WMoGeSi3 (Pm)

The starting structure is that of WMoSi4 (P4/mmm), with 1/4 of the Si replaced by Ge in one ordered arrangement.

Method
We optimised the atoms and lattice with plane-wave PBEsol in VASP, keeping the symmetry. For comparison we relaxed it with the machine-learned potential PET-MAD-S 1.6.

Computing times, on virtual CPUs of a shared server
Method | k-points | One run
PBEsol (VASP) | 5×10×4 | 2.9 min on 6 CPUs
PET-MAD-S 1.6 | n/a | under 1 s on 1 CPU
One run is the wall time to compute the 12-atom cell from scratch, at fixed geometry with those k-points, plus any analysis of its bands, orbitals and charges, which differs between methods.

The density of states is a broadened average over interpolated bands, and can be 20% or more from the value at the Fermi level itself.

Structure
data_WMoGeSi3
_symmetry_space_group_name_H-M 'Pm'
_symmetry_Int_Tables_number 6
_cell_length_a 6.454
_cell_length_b 3.224
_cell_length_c 7.912
_cell_angle_alpha 90
_cell_angle_beta 90.01
_cell_angle_gamma 90
loop_
_atom_site_label
_atom_site_fract_x
_atom_site_fract_y
_atom_site_fract_z
Si1 0.0001 0 0.332
Si2 0.9953 0 0.6607
Si3 0.2504 0.5 0.1673
Si4 0.7551 0.5 0.8405
Si5 0.4999 0 0.3317
Si6 0.7496 0.5 0.1662
Ge1 0.2451 0.5 0.8377
Ge2 0.5045 0 0.6644
Mo1 0.9966 0 0.0028
Mo2 0.5031 0 0.0049
W1 0.2467 0.5 0.4949
W2 0.7536 0.5 0.4968

Properties
Formation energy (eV/atom): PBEsol gives −0.416, PET-MAD-S 1.6 gives −0.273
Volume per atom (Å³): PBEsol gives 13.72, PET-MAD-S 1.6 gives 13.73
Bulk modulus (GPa): PET-MAD-S 1.6 gives 188
Density of states within 0.4 eV of E_F (states/eV per atom): PBEsol gives 0.15

It has no band gap in PBEsol, and the states at the Fermi level are mainly Mo d and W d.

Stability
At 0 K, PET-MAD-S 1.6 finds no imaginary vibration in a supercell of 24 atoms.